Relaxed structures: In4PAs3

In In4PAs3, every In atom was replaced by Al or Ga. Each began in the structure of In4PAs3, and the atoms and the lattice relaxed within its symmetry.

In4PAs3 (P-43m), relaxed in rSCAN (GPAW):
{"group": "P-43m", "cell": {"a": 6.045}, "sites": [["As", "3c", 0, 0.5, 0.5], ["In", "4e", 0.246, 0.246, 0.246], ["P", "1a", 0, 0, 0]]}

In4PAs3 (P-43m), relaxed in optB88-vdW (CP2K):
{"group": "P-43m", "cell": {"a": 6.157}, "sites": [["As", "3c", 0, 0.5, 0.5], ["In", "4e", 0.2457, 0.2457, 0.2457], ["P", "1a", 0, 0, 0]]}

Al4PAs3 (P-43m), relaxed in rSCAN (GPAW):
{"group": "P-43m", "cell": {"a": 5.626}, "sites": [["Al", "4e", 0.2458, 0.2458, 0.2458], ["As", "3c", 0, 0.5, 0.5], ["P", "1a", 0, 0, 0]]}

Al4PAs3 (P-43m), relaxed in optB88-vdW (CP2K):
{"group": "P-43m", "cell": {"a": 5.672}, "sites": [["Al", "4e", 0.2456, 0.2456, 0.2456], ["As", "3c", 0, 0.5, 0.5], ["P", "1a", 0, 0, 0]]}

Ga4PAs3 (P-43m), relaxed in rSCAN (GPAW):
{"group": "P-43m", "cell": {"a": 5.628}, "sites": [["As", "3c", 0, 0.5, 0.5], ["Ga", "4e", 0.2459, 0.2459, 0.2459], ["P", "1a", 0, 0, 0]]}

Ga4PAs3 (P-43m), relaxed in optB88-vdW (CP2K):
{"group": "P-43m", "cell": {"a": 5.709}, "sites": [["As", "3c", 0, 0.5, 0.5], ["Ga", "4e", 0.2453, 0.2453, 0.2453], ["P", "1a", 0, 0, 0]]}

Ga4PAs3 (P-43m), held on the lattice of In4PAs3, relaxed in r2SCAN (VASP):
{"group": "P-43m", "cell": {"a": 6.057}, "sites": [["As", "3c", 0, 0.5, 0.5], ["Ga", "4e", 0.2459, 0.2459, 0.2459], ["P", "1a", 0, 0, 0]]}

Ga4PAs3 (P-43m), held on the lattice of In4PAs3, relaxed in PBEsol (Quantum ESPRESSO):
{"group": "P-43m", "cell": {"a": 6.037}, "sites": [["As", "3c", 0, 0.5, 0.5], ["Ga", "4e", 0.2457, 0.2457, 0.2457], ["P", "1a", 0, 0, 0]]}

Ga4PAs3 (P-43m), held on the lattice of In4PAs3, relaxed in rSCAN (GPAW):
{"group": "P-43m", "cell": {"a": 6.045}, "sites": [["As", "3c", 0, 0.5, 0.5], ["Ga", "4e", 0.2461, 0.2461, 0.2461], ["P", "1a", 0, 0, 0]]}

Ga4PAs3 (P-43m), held on the lattice of In4PAs3, relaxed in optB88-vdW (CP2K):
{"group": "P-43m", "cell": {"a": 6.156}, "sites": [["As", "3c", 0, 0.5, 0.5], ["Ga", "4e", 0.2464, 0.2464, 0.2464], ["P", "1a", 0, 0, 0]]}
